Relaxed structures: Zr5Ge3

The amount of Cr in Zr5Ge3 was varied, by putting it in place of one Ge atom in cells of 32 and 16 atoms. In each cell the atoms and the lattice relaxed.

Zr5Ge3 (P63/mcm), relaxed in HSE12s:
{"group": "P6_3/mcm", "cell": {"a": 8.056, "c": 5.599}, "sites": [["Ge", "6g", 0, 0.3883, 0.75], ["Zr", "4d", "1/3", "2/3", 0], ["Zr", "6g", 0, 0.254, 0.25]]}

Cr substituting for Ge in Zr5Ge3 (P63/mcm), 8.33% Cr, relaxed in r2SCAN:
{"group": "Amm2", "cell": {"a": 11.288, "b": 13.942, "c": 8.071}, "sites": [["Cr", "2a", 0, 0, 0.588], ["Ge", "2b", 0.5, 0, 0.6139], ["Ge", "4c", 0.2368, 0, 0.3943], ["Ge", "4d", 0, 0.1938, 0.1918], ["Ge", "4e", 0.5, 0.1941, 0.1942], ["Ge", "8f", 0.2515, 0.1942, 0.8082], ["Zr", "2a", 0, 0, 0.2477], ["Zr", "2b", 0.5, 0, 0.2536], ["Zr", "4c", 0.2476, 0, 0.7482], ["Zr", "4d", 0, 0.1191, 0.8665], ["Zr", "4e", 0.5, 0.1272, 0.8746], ["Zr", "8f", 0.1242, 0.1661, 0.5029], ["Zr", "8f", 0.2544, 0.125, 0.1281], ["Zr", "8f", 0.375, 0.1649, 0.5002]]}

Cr substituting for Ge in Zr5Ge3 (P63/mcm), 8.33% Cr, relaxed in PBEsol:
{"group": "Amm2", "cell": {"a": 11.144, "b": 13.827, "c": 8.0}, "sites": [["Cr", "2a", 0, 0, 0.5883], ["Ge", "2b", 0.5, 0, 0.6125], ["Ge", "4c", 0.2383, 0, 0.3944], ["Ge", "4d", 0, 0.1946, 0.1925], ["Ge", "4e", 0.5, 0.1948, 0.1949], ["Ge", "8f", 0.251, 0.1949, 0.8078], ["Zr", "2a", 0, 0, 0.2434], ["Zr", "2b", 0.5, 0, 0.2527], ["Zr", "4c", 0.2478, 0, 0.7492], ["Zr", "4d", 0, 0.119, 0.8674], ["Zr", "4e", 0.5, 0.1266, 0.8752], ["Zr", "8f", 0.124, 0.1655, 0.503], ["Zr", "8f", 0.2536, 0.1248, 0.1278], ["Zr", "8f", 0.3746, 0.1651, 0.5003]]}

Cr substituting for Ge in Zr5Ge3 (P63/mcm), 8.33% Cr, relaxed in HSE06:
{"group": "Amm2", "cell": {"a": 11.264, "b": 13.896, "c": 8.046}, "sites": [["Cr", "2a", 0, 0, 0.5769], ["Ge", "2b", 0.5, 0, 0.6139], ["Ge", "4c", 0.2369, 0, 0.3941], ["Ge", "4d", 0, 0.1949, 0.1924], ["Ge", "4e", 0.5, 0.1942, 0.1955], ["Ge", "8f", 0.2506, 0.1946, 0.808], ["Zr", "2a", 0, 0, 0.245], ["Zr", "2b", 0.5, 0, 0.2556], ["Zr", "4c", 0.2519, 0, 0.7507], ["Zr", "4d", 0, 0.1193, 0.8669], ["Zr", "4e", 0.5, 0.1274, 0.8753], ["Zr", "8f", 0.1241, 0.1644, 0.5033], ["Zr", "8f", 0.2551, 0.1256, 0.1276], ["Zr", "8f", 0.3749, 0.1651, 0.5008]]}

Cr substituting for Ge in Zr5Ge3 (P63/mcm), 16.7% Cr, relaxed in r2SCAN:
16
Lattice="0 0 5.6599 8.0746 0 0 4.0373 6.9373 0" pbc="T T T"
Zr 4.069 2.262 0.006
Zr 8.106 4.675 0.006
Zr 2.012 0 1.415
Cr 4.765 0 1.415
Zr 7.01 1.65 1.415
Ge 9.631 2.698 1.415
Ge 5.594 4.239 1.415
Zr 11.047 5.287 1.415
Zr 4.069 2.262 2.824
Zr 8.106 4.675 2.824
Ge 3.193 0 4.245
Zr 6.057 0 4.245
Zr 1.036 1.72 4.245
Ge 6.544 2.707 4.245
Ge 2.507 4.23 4.245
Zr 5.073 5.217 4.245

Cr substituting for Ge in Zr5Ge3 (P63/mcm), 16.7% Cr, relaxed in PBEsol:
16
Lattice="0 0 5.582 7.9971 0 0 3.9986 6.8851 0" pbc="T T T"
Zr 4.03 2.25 0.006
Zr 8.029 4.635 0.006
Zr 1.977 0 1.396
Cr 4.716 0 1.396
Zr 6.946 1.635 1.396
Ge 9.544 2.686 1.396
Ge 5.545 4.199 1.396
Zr 10.945 5.25 1.396
Zr 4.03 2.25 2.785
Zr 8.029 4.635 2.785
Ge 3.171 0 4.187
Zr 6.007 0 4.187
Zr 1.024 1.702 4.187
Ge 6.476 2.696 4.187
Ge 2.477 4.19 4.187
Zr 5.022 5.183 4.187

Cr substituting for Ge in Zr5Ge3 (P63/mcm), 16.7% Cr, relaxed in HSE12s:
16
Lattice="0 0 5.6384 8.0697 0 0 4.0349 6.9334 0" pbc="T T T"
Zr 4.08 2.246 0.006
Zr 8.115 4.687 0.006
Zr 1.936 0 1.41
Cr 4.621 0 1.41
Zr 7.032 1.682 1.41
Ge 9.637 2.708 1.41
Ge 5.602 4.226 1.41
Zr 11.067 5.251 1.41
Zr 4.08 2.246 2.813
Zr 8.115 4.687 2.813
Ge 3.199 0 4.229
Zr 6.112 0 4.229
Zr 1.04 1.75 4.229
Ge 6.546 2.702 4.229
Ge 2.511 4.231 4.229
Zr 5.075 5.184 4.229

Cr substituting for Ge in Zr5Ge3 (P63/mcm), 16.7% Cr, relaxed in HSE06:
16
Lattice="0 0 5.6443 8.0607 0 0 4.0304 6.9122 0" pbc="T T T"
Zr 4.073 2.233 0.007
Zr 8.103 4.679 0.007
Zr 1.975 0 1.411
Cr 4.679 0 1.411
Zr 7.012 1.657 1.411
Ge 9.622 2.699 1.411
Ge 5.591 4.213 1.411
Zr 11.043 5.255 1.411
Zr 4.073 2.233 2.815
Zr 8.103 4.679 2.815
Ge 3.188 0 4.233
Zr 6.067 0 4.233
Zr 1.034 1.725 4.233
Ge 6.536 2.701 4.233
Ge 2.506 4.211 4.233
Zr 5.064 5.187 4.233
